Relaxed structures: ZrNbCN

In ZrNbCN, every Nb atom was replaced by Ti, V or Ta. Each began in the structure of ZrNbCN, and the atoms and the lattice relaxed within its symmetry.

ZrNbCN (P4/mmm), relaxed in PBEsol (VASP):
{"group": "P4/mmm", "cell": {"a": 3.173, "c": 4.542}, "sites": [["C", "1c", 0.5, 0.5, 0], ["N", "1b", 0, 0, 0.5], ["Nb", "1a", 0, 0, 0], ["Zr", "1d", 0.5, 0.5, 0.5]]}

ZrNbCN (P4/mmm), relaxed in optB88-vdW (Quantum ESPRESSO):
{"group": "P4/mmm", "cell": {"a": 3.204, "c": 4.591}, "sites": [["C", "1c", 0.5, 0.5, 0], ["N", "1b", 0, 0, 0.5], ["Nb", "1a", 0, 0, 0], ["Zr", "1d", 0.5, 0.5, 0.5]]}

ZrNbCN (P4/mmm), relaxed in r2SCAN (VASP):
{"group": "P4/mmm", "cell": {"a": 3.202, "c": 4.605}, "sites": [["C", "1c", 0.5, 0.5, 0], ["N", "1b", 0, 0, 0.5], ["Nb", "1a", 0, 0, 0], ["Zr", "1d", 0.5, 0.5, 0.5]]}

ZrTiCN (P4/mmm), relaxed in PBEsol (VASP):
{"group": "P4/mmm", "cell": {"a": 3.134, "c": 4.485}, "sites": [["C", "1c", 0.5, 0.5, 0], ["N", "1b", 0, 0, 0.5], ["Ti", "1a", 0, 0, 0], ["Zr", "1d", 0.5, 0.5, 0.5]]}

ZrVCN (P4/mmm), unstable to distortion according to a learned potential, relaxed in PBEsol (VASP) (doubtful):
{"group": "P4/mmm", "cell": {"a": 3.08, "c": 4.445}, "sites": [["C", "1c", 0.5, 0.5, 0], ["N", "1b", 0, 0, 0.5], ["V", "1a", 0, 0, 0], ["Zr", "1d", 0.5, 0.5, 0.5]]}

ZrVCN (P4/mmm), unstable to distortion according to a learned potential, relaxed in r2SCAN (VASP) (doubtful):
{"group": "P4/mmm", "cell": {"a": 3.098, "c": 4.506}, "sites": [["C", "1c", 0.5, 0.5, 0], ["N", "1b", 0, 0, 0.5], ["V", "1a", 0, 0, 0], ["Zr", "1d", 0.5, 0.5, 0.5]]}

ZrTaCN (P4/mmm), relaxed in optB88-vdW (Quantum ESPRESSO):
{"group": "P4/mmm", "cell": {"a": 3.198, "c": 4.575}, "sites": [["C", "1c", 0.5, 0.5, 0], ["N", "1b", 0, 0, 0.5], ["Ta", "1a", 0, 0, 0], ["Zr", "1d", 0.5, 0.5, 0.5]]}

ZrVCN (P4/mmm), held on the lattice of ZrNbCN, spin-polarized, relaxed in PBEsol (VASP):
{"group": "P4/mmm", "cell": {"a": 3.173, "c": 4.542}, "sites": [["C", "1c", 0.5, 0.5, 0], ["N", "1b", 0, 0, 0.5], ["V", "1a", 0, 0, 0], ["Zr", "1d", 0.5, 0.5, 0.5]]}

ZrVCN (P4/mmm), held on the lattice of ZrNbCN, spin-polarized, relaxed in r2SCAN (VASP) (doubtful):
{"group": "P4/mmm", "cell": {"a": 3.202, "c": 4.605}, "sites": [["C", "1c", 0.5, 0.5, 0], ["N", "1b", 0, 0, 0.5], ["V", "1a", 0, 0, 0], ["Zr", "1d", 0.5, 0.5, 0.5]]}
